Relaxed structures: CdZnTe2

In CdZnTe2, every Cd atom was replaced by Mg, Hg or Pb. Each began in the structure of CdZnTe2, and the atoms and the lattice relaxed within its symmetry.

MgZnTe2 (P3m1), relaxed in PBEsol (Quantum ESPRESSO) (doubtful):
{"group": "P3m1", "cell": {"a": 4.401, "c": 21.812}, "sites": [["Mg", "1a", 0, 0, 0.5073], ["Mg", "1b", "1/3", "2/3", 0.3322], ["Mg", "1c", "2/3", "1/3", 0.1572], ["Te", "1a", 0, 0, 0.38], ["Te", "1a", 0, 0, 0.871], ["Te", "1b", "1/3", "2/3", 0.2049], ["Te", "1b", "1/3", "2/3", 0.7128], ["Te", "1c", "2/3", "1/3", 0.0295], ["Te", "1c", "2/3", "1/3", 0.5546], ["Zn", "1a", 0, 0, 0.9916], ["Zn", "1b", "1/3", "2/3", 0.8335], ["Zn", "1c", "2/3", "1/3", 0.6754]]}

HgZnTe2 (P3m1), relaxed in PBEsol (Quantum ESPRESSO) (doubtful):
{"group": "P3m1", "cell": {"a": 4.447, "c": 21.931}, "sites": [["Hg", "1a", 0, 0, 0.5085], ["Hg", "1b", "1/3", "2/3", 0.3316], ["Hg", "1c", "2/3", "1/3", 0.1543], ["Te", "1a", 0, 0, 0.3814], ["Te", "1a", 0, 0, 0.8702], ["Te", "1b", "1/3", "2/3", 0.2044], ["Te", "1b", "1/3", "2/3", 0.7135], ["Te", "1c", "2/3", "1/3", 0.0265], ["Te", "1c", "2/3", "1/3", 0.5578], ["Zn", "1a", 0, 0, 0.9905], ["Zn", "1b", "1/3", "2/3", 0.8337], ["Zn", "1c", "2/3", "1/3", 0.6776]]}

PbZnTe2 (P3m1), unstable to distortion according to a learned potential, relaxed in PBEsol (Quantum ESPRESSO):
{"group": "P3m1", "cell": {"a": 4.351, "c": 25.599}, "sites": [["Pb", "1a", 0, 0, 0.5251], ["Pb", "1b", "1/3", "2/3", 0.3284], ["Pb", "1c", "2/3", "1/3", 0.1326], ["Te", "1a", 0, 0, 0.3941], ["Te", "1a", 0, 0, 0.8619], ["Te", "1b", "1/3", "2/3", 0.1984], ["Te", "1b", "1/3", "2/3", 0.7257], ["Te", "1c", "2/3", "1/3", 0.5902], ["Te", "1c", "2/3", "1/3", 0.999], ["Zn", "1a", 0, 0, 0.9673], ["Zn", "1b", "1/3", "2/3", 0.8314], ["Zn", "1c", "2/3", "1/3", 0.6959]]}

HgZnTe2 (P3m1), held on the lattice of CdZnTe2, relaxed in PBEsol (Quantum ESPRESSO):
{"group": "P3m1", "cell": {"a": 4.433, "c": 21.894}, "sites": [["Hg", "1a", 0, 0, 0.5085], ["Hg", "1b", "1/3", "2/3", 0.3315], ["Hg", "1c", "2/3", "1/3", 0.1541], ["Te", "1a", 0, 0, 0.3815], ["Te", "1a", 0, 0, 0.8702], ["Te", "1b", "1/3", "2/3", 0.2044], ["Te", "1b", "1/3", "2/3", 0.7136], ["Te", "1c", "2/3", "1/3", 0.0264], ["Te", "1c", "2/3", "1/3", 0.558], ["Zn", "1a", 0, 0, 0.9904], ["Zn", "1b", "1/3", "2/3", 0.8337], ["Zn", "1c", "2/3", "1/3", 0.6777]]}
